Relaxed structures from a DFT study of SnO2 (P42/mnm) with S on 3.12% of the O sites (1.7×10²¹ cm⁻³); periodic array of neutral dopants, at the undoped r2SCAN lattice

They can include metastable forms, forms that only their symmetry keeps from distorting, and reference structures, such as a clean host or a free molecule. Many lattices were held, and may come from another functional.

A doped cell (31 O, 1 S and 16 Sn atoms), relaxed in r2SCAN on the undoped crystal's lattice:
48
Lattice="4.7593 4.7593 6.4018 -4.7593 4.7593 -6.4018 -4.7593 -4.7593 6.4018" pbc="T T T"
O -3.957 3.702 -4.788
Sn -4.74 4.774 -3.225
O -3.276 6.197 -3.222
Sn -2.385 2.394 -1.61
O -3.86 3.822 -1.613
Sn -4.756 0.03 0
S -7.79 1.064 0
O -3.252 1.435 0
O -1.459 3.32 0
Sn -0.003 4.773 0
O -3.305 6.151 0
O -3.867 -0.964 1.594
O -0.958 0.918 1.606
O -5.519 1.049 1.648
Sn -2.385 2.394 1.61
O -3.86 3.822 1.613
O 0.927 3.846 1.6
O -0.923 5.694 1.599
O -1.483 -1.393 3.12
O -6.234 -1.409 3.193
Sn -4.733 0.009 3.205
O -3.245 1.425 3.212
O -1.474 3.35 3.209
Sn -4.74 4.774 3.225
Sn 0.026 4.769 3.197
O -3.276 6.197 3.222
O 1.514 6.184 3.19
Sn -2.275 -2.254 4.724
O -3.832 -0.914 4.802
O -5.683 0.935 4.802
O -0.896 0.943 4.78
Sn 2.315 2.317 4.793
Sn -2.377 2.382 4.802
O -3.957 3.702 4.788
O 0.893 3.795 4.808
O -0.76 5.809 4.754
O -1.451 -1.363 6.402
Sn 0 0.018 6.402
O -3.271 1.429 6.402
O 3.162 3.223 6.402
O -1.427 3.293 6.402
Sn 4.522 4.609 6.402
O -0.896 0.943 8.023
Sn 2.315 2.317 8.01
Sn -2.377 2.382 8.002
Sn -2.275 -2.254 8.079
O -1.483 -1.393 9.683
O -0.958 0.918 11.198

A doped cell (Sn16SO31), relaxed in r2SCAN on the undoped crystal's lattice:
{"group": "Fmm2", "cell": {"a": 12.804, "b": 13.461, "c": 13.461}, "sites": [["O", "4a", 0, 0, 0.166], ["O", "4a", 0, 0, 0.3509], ["O", "4a", 0, 0, 0.6469], ["O", "8b", 0.25, 0.25, 0.0957], ["O", "8b", 0.25, 0.25, 0.4015], ["O", "8c", 0, 0.2489, 0.9019], ["O", "8c", 0, 0.2495, 0.5961], ["O", "8d", 0.2423, 0, 0.1504], ["O", "8d", 0.248, 0, 0.8461], ["O", "16e", 0.1244, 0.1525, 0.2519], ["O", "16e", 0.1254, 0.0981, 0.0086], ["O", "16e", 0.1265, 0.0966, 0.4994], ["O", "16e", 0.1271, 0.1539, 0.7419], ["S", "4a", 0, 0, 0.8524], ["Sn", "4a", 0, 0, 0.0225], ["Sn", "4a", 0, 0, 0.4989], ["Sn", "8b", 0.25, 0.25, 0.2481], ["Sn", "8c", 0, 0.249, 0.7489], ["Sn", "8d", 0.1256, 0, 0.2574], ["Sn", "8d", 0.1321, 0, 0.7357], ["Sn", "8d", 0.2477, 0, 0.9975], ["Sn", "16e", 0.1253, 0.2497, 0.4995]]}
